Relaxed structures: SnSiC2

In SnSiC2, one C atom in 16 (next to 3 Si and 1 Sn) was replaced by B, N or P. All runs used one cell of 32 atoms, in which the atoms and the lattice relaxed.

B substituting for C (next to 3 Si and 1 Sn) in SnSiC2 (P63mc), 1 in 16, relaxed in PBE (VASP):
{"group": "P3m1", "cell": {"a": 6.697, "c": 11.113}, "sites": [["B", "1a", 0, 0, 0.4891], ["C", "1a", 0, 0, 0.9885], ["C", "1b", "1/3", "2/3", 0.7656], ["C", "1c", "2/3", "1/3", 0.2654], ["C", "3d", 0.0001, 0.5, 0.9874], ["C", "3d", 0.0011, 0.5006, 0.4865], ["C", "3d", 0.1684, 0.3367, 0.2653], ["C", "3d", 0.3346, 0.1673, 0.768], ["Si", "1b", "1/3", "2/3", 0.9346], ["Si", "1c", "2/3", "1/3", 0.4349], ["Si", "3d", 0.1684, 0.3368, 0.4352], ["Si", "3d", 0.3342, 0.1671, 0.9355], ["Sn", "1a", 0, 0, 0.1894], ["Sn", "1a", 0, 0, 0.6878], ["Sn", "3d", 0.5, 0, 0.1863], ["Sn", "3d", 0.5004, 0.0008, 0.6866]]}

N substituting for C (next to 3 Si and 1 Sn) in SnSiC2 (P63mc), 1 in 16, relaxed in PBE (VASP):
{"group": "P3m1", "cell": {"a": 6.687, "c": 11.037}, "sites": [["C", "1a", 0, 0, 0.9871], ["C", "1b", "1/3", "2/3", 0.7657], ["C", "1c", "2/3", "1/3", 0.2664], ["C", "3d", 0.0008, 0.5004, 0.4876], ["C", "3d", 0.1667, 0.3334, 0.2668], ["C", "3d", 0.3334, 0.1667, 0.7653], ["C", "3d", 0.5, 0.0001, 0.9868], ["N", "1a", 0, 0, 0.4859], ["Si", "1b", "1/3", "2/3", 0.935], ["Si", "1c", "2/3", "1/3", 0.4356], ["Si", "3d", 0.1714, 0.3428, 0.4344], ["Si", "3d", 0.3331, 0.1666, 0.9349], ["Sn", "1a", 0, 0, 0.1884], ["Sn", "1a", 0, 0, 0.6886], ["Sn", "3d", 0.0001, 0.5, 0.688], ["Sn", "3d", 0.5, 0, 0.1879]]}

P substituting for C (next to 3 Si and 1 Sn) in SnSiC2 (P63mc), 1 in 16, relaxed in PBE (VASP):
{"group": "P3m1", "cell": {"a": 6.771, "c": 11.141}, "sites": [["C", "1a", 0, 0, 0.9876], ["C", "1b", "1/3", "2/3", 0.7649], ["C", "1c", "2/3", "1/3", 0.2659], ["C", "3d", 0.0021, 0.5011, 0.4864], ["C", "3d", 0.1693, 0.3385, 0.2621], ["C", "3d", 0.3404, 0.1702, 0.7689], ["C", "3d", 0.5002, 0.0003, 0.9872], ["P", "1a", 0, 0, 0.4896], ["Si", "1b", "1/3", "2/3", 0.934], ["Si", "1c", "2/3", "1/3", 0.4355], ["Si", "3d", 0.1883, 0.3766, 0.4279], ["Si", "3d", 0.3366, 0.1683, 0.937], ["Sn", "1a", 0, 0, 0.1906], ["Sn", "1a", 0, 0, 0.7108], ["Sn", "3d", 0.5003, 0.0005, 0.6876], ["Sn", "3d", 0.501, 0.0019, 0.1858]]}
